Zn4SnGe3N8 (P1)

This crystal was modelled from ZnGeN2 (Pna21) by replacing 25% of the Ge by Sn in an ordered pattern.

Our DFT code relaxed the cell in HSE06, with our DFT code's soft PAW datasets, plane waves to 420 eV, Gaussian smearing of 0.02 eV, and energies, forces and stresses corrected to twice the k-points along each axis by r2SCAN's change. A copy was also relaxed with r2SCAN (our DFT code) and the machine-learned potential PET-MAD-S 1.6.

Computing times, on virtual CPUs of a shared AMD EPYC server
Method | k-points | One run
HSE06 (our DFT code) | 3×3×3 | 2.8 min on 1 CPU
r2SCAN (our DFT code) | 5×4×5 | 3.4 min on 1 CPU
TM (VASP) | 5×4×5 | not given
GLLB-SC (GPAW) | 5×4×5 | not given
DD-RSH-CAM (our DFT code) | 3×2×3 | 2.2 min on 1 CPU
PET-MAD-S 1.6 | n/a | under 1 s on 1 CPU
One run is the wall time to compute the 16-atom cell from scratch, at fixed geometry with those k-points, plus any analysis of its bands, orbitals and charges, which differs between methods. One run of DD-RSH-CAM (our DFT code) leaves out the run for its permittivity. Semilocal runs correct the energies, forces and stresses of HSE06 (our DFT code) for a coarse k-mesh, and a single run's time leaves them out.

The HSE06 k-mesh is coarse, which can put its gap about 0.05 eV off.

The crystal is triclinic, P1 (No. 1), with a = 5.250 Å, b = 5.552 Å, c = 6.517 Å, α = 89.9°, β = 90.0°, γ = 90.0°. Its sites are N (0.610, 0.065, 0.392), (0.146, 0.923, 0.628), (0.146, 0.427, 0.891), (0.646, 0.562, 0.106), (0.610, 0.100, 0.858), (0.113, 0.892, 0.121), (0.111, 0.430, 0.358), (0.609, 0.599, 0.645); Zn (0.001, 0.085, 0.875), (0.501, 0.910, 0.120), (0.501, 0.425, 0.376), (0.002, 0.585, 0.631); Sn (0.000, 0.079, 0.373); Ge (0.498, 0.920, 0.633), (0.502, 0.421, 0.875), (0.003, 0.577, 0.118).

At 0 K, HSE06 finds no imaginary vibration at the zone centre. Its HSE06 energy of mixing from ZnGeN2 and ZnSnN2 in the Pna21 structure is +11 meV/atom.

Band gap (eV): HSE06 gives 2.68, r2SCAN gives 1.72
Formation energy (eV/atom): HSE06 gives −0.175, r2SCAN gives −0.261, PET-MAD-S 1.6 gives −0.305
Volume per atom (Å³): HSE06 gives 11.87, r2SCAN gives 11.86, PET-MAD-S 1.6 gives 11.86
Bulk modulus (GPa): PET-MAD-S 1.6 gives 170

In HSE06 the gap is direct.